Relaxed structures: YScPt4Al2

In YScPt4Al2, every Sc atom was replaced by Ti, Zr or Hf. Each began in the structure of YScPt4Al2, and the atoms and the lattice relaxed within its symmetry.

YTiPt4Al2 (P-6m2), relaxed in PBEsol:
{"group": "P-6m2", "cell": {"a": 4.24, "c": 8.738}, "sites": [["Al", "2h", "1/3", "2/3", 0.2635], ["Pt", "2g", 0, 0, 0.1794], ["Pt", "2i", "2/3", "1/3", 0.348], ["Ti", "1b", 0, 0, 0.5], ["Y", "1e", "2/3", "1/3", 0]]}

YZrPt4Al2 (P-6m2), relaxed in PBEsol:
{"group": "P-6m2", "cell": {"a": 4.278, "c": 8.876}, "sites": [["Al", "2h", "1/3", "2/3", 0.2546], ["Pt", "2g", 0, 0, 0.1746], ["Pt", "2i", "2/3", "1/3", 0.3438], ["Y", "1e", "2/3", "1/3", 0], ["Zr", "1b", 0, 0, 0.5]]}

YHfPt4Al2 (P-6m2), relaxed in PBEsol:
{"group": "P-6m2", "cell": {"a": 4.272, "c": 8.862}, "sites": [["Al", "2h", "1/3", "2/3", 0.2543], ["Hf", "1b", 0, 0, 0.5], ["Pt", "2g", 0, 0, 0.1758], ["Pt", "2i", "2/3", "1/3", 0.345], ["Y", "1e", "2/3", "1/3", 0]]}

YTiPt4Al2 (P-6m2), held on the lattice of YScPt4Al2, relaxed in r2SCAN:
{"group": "P-6m2", "cell": {"a": 4.274, "c": 9.006}, "sites": [["Al", "2h", "1/3", "2/3", 0.2633], ["Pt", "2g", 0, 0, 0.1841], ["Pt", "2i", "2/3", "1/3", 0.3505], ["Ti", "1b", 0, 0, 0.5], ["Y", "1e", "2/3", "1/3", 0]]}

YTiPt4Al2 (P-6m2), held on the lattice of YScPt4Al2, relaxed in PBEsol:
{"group": "P-6m2", "cell": {"a": 4.266, "c": 8.873}, "sites": [["Al", "2h", "1/3", "2/3", 0.2636], ["Pt", "2g", 0, 0, 0.1821], ["Pt", "2i", "2/3", "1/3", 0.3491], ["Ti", "1b", 0, 0, 0.5], ["Y", "1e", "2/3", "1/3", 0]]}
